Relaxed structures: SrCaIrRh3

Biaxial strain was applied to SrCaIrRh3 in the (11-20) plane. Positive strain is tensile. The atoms and the rest of the lattice relaxed, so that the only stress is the imposed one.

SrCaIrRh3 (R3m), +1% biaxial strain in the (11-20) plane, relaxed in r2SCAN (VASP):
{"group": "Cm", "cell": {"a": 9.302, "b": 5.374, "c": 5.397, "beta": 124.26}, "sites": [["Ca", "2a", 0.3747, 0, 0.6271], ["Ir", "2a", 0.4992, 0.5, 0.9985], ["Rh", "2a", 0.0005, 0, 0.5016], ["Rh", "4b", 0.2502, 0.2489, 0.9993], ["Sr", "2a", 0.1253, 0.5, 0.3742]]}

SrCaIrRh3 (R3m), +1% biaxial strain in the (11-20) plane, relaxed in PBEsol (GPAW):
{"group": "Cm", "cell": {"a": 9.241, "b": 5.34, "c": 5.362, "beta": 124.25}, "sites": [["Ca", "2a", 0.3748, 0, 0.6268], ["Ir", "2a", 0.4994, 0.5, 0.999], ["Rh", "2a", 0.0005, 0, 0.5015], ["Rh", "4b", 0.25, 0.249, 0.9992], ["Sr", "2a", 0.1253, 0.5, 0.3744]]}

SrCaIrRh3 (R3m), +2% biaxial strain in the (11-20) plane, relaxed in r2SCAN (VASP):
{"group": "Cm", "cell": {"a": 9.394, "b": 5.323, "c": 5.451, "beta": 124.26}, "sites": [["Ca", "2a", 0.3755, 0, 0.6281], ["Ir", "2a", 0.4983, 0.5, 0.9961], ["Rh", "2a", 0.4996, 0.5, 0.5025], ["Rh", "4b", 0.2508, 0.249, 0.9998], ["Sr", "2a", 0.1249, 0.5, 0.3736]]}

SrCaIrRh3 (R3m), +2% biaxial strain in the (11-20) plane, relaxed in PBEsol (GPAW):
{"group": "Cm", "cell": {"a": 9.332, "b": 5.292, "c": 5.415, "beta": 124.25}, "sites": [["Ca", "2a", 0.3755, 0, 0.6277], ["Ir", "2a", 0.4985, 0.5, 0.9967], ["Rh", "2a", 0.4998, 0.5, 0.5022], ["Rh", "4b", 0.2506, 0.249, 0.9997], ["Sr", "2a", 0.125, 0.5, 0.374]]}

SrCaIrRh3 (R3m), +3% biaxial strain in the (11-20) plane, relaxed in r2SCAN (VASP):
{"group": "Cm", "cell": {"a": 9.486, "b": 5.271, "c": 5.504, "beta": 124.26}, "sites": [["Ca", "2a", 0.3765, 0, 0.6292], ["Ir", "2a", 0.497, 0.5, 0.9921], ["Rh", "2a", 0.4985, 0.5, 0.504], ["Rh", "4b", 0.252, 0.249, 0.001], ["Sr", "2a", 0.1241, 0.5, 0.3727]]}

SrCaIrRh3 (R3m), +3% biaxial strain in the (11-20) plane, relaxed in PBEsol (GPAW):
{"group": "Cm", "cell": {"a": 9.424, "b": 5.243, "c": 5.468, "beta": 124.25}, "sites": [["Ca", "2a", 0.3763, 0, 0.6287], ["Ir", "2a", 0.4975, 0.5, 0.9934], ["Rh", "2a", 0.4988, 0.5, 0.5032], ["Rh", "4b", 0.2515, 0.2491, 0.0007], ["Sr", "2a", 0.1244, 0.5, 0.3733]]}

SrCaIrRh3 (R3m), +3% biaxial strain in the (11-20) plane, other dimensions held, relaxed in r2SCAN (VASP):
{"group": "Cm", "cell": {"a": 9.486, "b": 5.423, "c": 5.504, "beta": 124.26}, "sites": [["Ca", "2a", 0.375, 0, 0.627], ["Ir", "2a", 0.4965, 0.5, 0.9951], ["Rh", "2a", 0.0008, 0, 0.5073], ["Rh", "4b", 0.2515, 0.2486, 0.9994], ["Sr", "2a", 0.1247, 0.5, 0.3718]]}

SrCaIrRh3 (R3m), +3% biaxial strain in the (11-20) plane, other dimensions held, relaxed in PBEsol (GPAW):
{"group": "Cm", "cell": {"a": 9.424, "b": 5.388, "c": 5.468, "beta": 124.25}, "sites": [["Ca", "2a", 0.3751, 0, 0.6273], ["Ir", "2a", 0.4975, 0.5, 0.9963], ["Rh", "2a", 0.0005, 0, 0.5048], ["Rh", "4b", 0.251, 0.2487, 0.9994], ["Sr", "2a", 0.1249, 0.5, 0.3729]]}
